Computed properties of GeSnS3Te (P3m1)

GeSnS3Te was built from TiSnS3Te (P3m1; itself made from SnS2 by substitution) by replacing Ti by Ge.

Method
The geometry is from r2SCAN+D3(BJ) (our DFT code, 500 eV cutoff) under symmetry constraints. Values from the hybrid HSE06+D3(BJ) (our DFT code), rVV10 (our DFT code) and SCAN+rVV10 (VASP) follow a separate relaxation.

Computing times, on virtual CPUs of a shared AMD EPYC server
Method | k-points | One run
r2SCAN+D3(BJ) (our DFT code) | 13×13×3 | 91 s on 1 CPU
rVV10 (our DFT code) | 13×13×3 | 52 s on 1 CPU
r2SCAN+rVV10 (our DFT code) | 13×13×3 | 43 s on 1 CPU
SCAN+rVV10 (VASP) | 13×13×3 | not given
HSE06+D3(BJ) (our DFT code) | 11×11×3 | 2.5 min on 6 CPUs
HSE06+D3(BJ) (VASP) | 7×7×2 | not given
One run is the wall time to compute the 6-atom cell from scratch, at fixed geometry with those k-points, plus any analysis of its bands, orbitals and charges, which differs between methods.

The formation energy's elemental references include the S8 molecule. HSE06+D3(BJ) (our DFT code): In tests on layered crystals, this functional made a layer's own lattice about 1% too small, and put the layers about 3% too close. HSE06+D3(BJ) tends to make a metal's bands too wide and its moments too large, so a GGA is often nearer to measurement. SCAN+rVV10 is the meta-GGA SCAN with nonlocal correlation for dispersion forces. The density of states is a broadened average over interpolated bands, and can be 20% or more from the value at the Fermi level itself.

Structure
The crystal is trigonal, P3m1 (No. 156), with a = 3.618 Å, c = 12.197 Å. Its sites are S 1c (2/3, 1/3, 0.7660), 1b (1/3, 2/3, 0.2291), 1a (0, 0, 0.0110); Ge 1c (2/3, 1/3, 0.1191); Sn 1b (1/3, 2/3, 0.6453); Te 1a (0, 0, 0.4796).

Properties
Property | r2SCAN+D3(BJ) | HSE06+D3(BJ) | rVV10 | SCAN+rVV10
Formation energy (eV/atom) | −0.244 | −0.274 | −0.204 | −0.187
Volume per atom (Å³) | 23.05 | 21.68 | 23.85 | 23.11
Bulk modulus (GPa) | n/a | n/a | 38 | n/a
Density of states at E_F (states/eV per atom) | 0.27 | 0.20 | 0.44 | 0.32
Shear modulus (GPa) | n/a | n/a | 12 | n/a
Highest phonon at Γ (cm⁻¹) | 353 | n/a | 314 | n/a

It has no band gap in r2SCAN+D3(BJ), and the states at the Fermi level are mainly Te p and S p. It has none in HSE06+D3(BJ) either.

Stability
At 0 K, r2SCAN+D3(BJ) finds no imaginary vibration at the zone centre.